Relaxed structures: BiSbSe3

One point defect at a time was put into strained BiSbSe3: Sb-on-Se antisite (next to 3 Sb); Bi-on-Sb antisite. The perfect cell has 35 atoms. Its lattice was held, and the atoms relaxed.

A neutral Sb-on-Se antisite (next to 3 Sb) in BiSbSe3 (R3m), under -0.5% of biaxial strain in the (0001) plane, 35-atom cell, relaxed in PBE+D3(BJ):
{"group": "R3", "cell": {"a": 10.755, "c": 28.391}, "sites": [["Bi", "3a", 0, 0, 0.5994], ["Bi", "9b", 0.049, 0.2374, 0.267], ["Bi", "9b", 0.1422, 0.7165, 0.5997], ["Sb", "3a", 0, 0, 0.3988], ["Sb", "3a", 0, 0, 0.7999], ["Sb", "9b", 0.0455, 0.2385, 0.0652], ["Sb", "9b", 0.1423, 0.7136, 0.4042], ["Se", "3a", 0, 0, 0.0019], ["Se", "3a", 0, 0, 0.2089], ["Se", "9b", 0.0476, 0.238, 0.668], ["Se", "9b", 0.0476, 0.2353, 0.4539], ["Se", "9b", 0.0478, 0.2386, 0.8756], ["Se", "9b", 0.143, 0.7134, 0.2089], ["Se", "9b", 0.1431, 0.7119, 0.7872], ["Se", "9b", 0.1448, 0.7173, 0.0005]]}

A neutral Bi-on-Sb antisite in BiSbSe3 (R3m), under -0.5% of biaxial strain in the (0001) plane, 35-atom cell, relaxed in PBE+D3(BJ):
{"group": "R3", "cell": {"a": 10.755, "c": 28.391}, "sites": [["Bi", "3a", 0, 0, 0.5439], ["Bi", "3a", 0, 0, 0.7425], ["Bi", "9b", 0.048, 0.238, 0.4094], ["Bi", "9b", 0.1443, 0.7159, 0.7425], ["Sb", "9b", 0.0449, 0.2363, 0.2102], ["Sb", "9b", 0.144, 0.7145, 0.5434], ["Se", "3a", 0, 0, 0.1445], ["Se", "3a", 0, 0, 0.3523], ["Se", "3a", 0, 0, 0.9308], ["Se", "9b", 0.0467, 0.2374, 0.8115], ["Se", "9b", 0.0494, 0.2384, 0.0191], ["Se", "9b", 0.0494, 0.2469, 0.5984], ["Se", "9b", 0.1419, 0.7147, 0.1445], ["Se", "9b", 0.1421, 0.7129, 0.9308], ["Se", "9b", 0.1429, 0.7141, 0.3521]]}
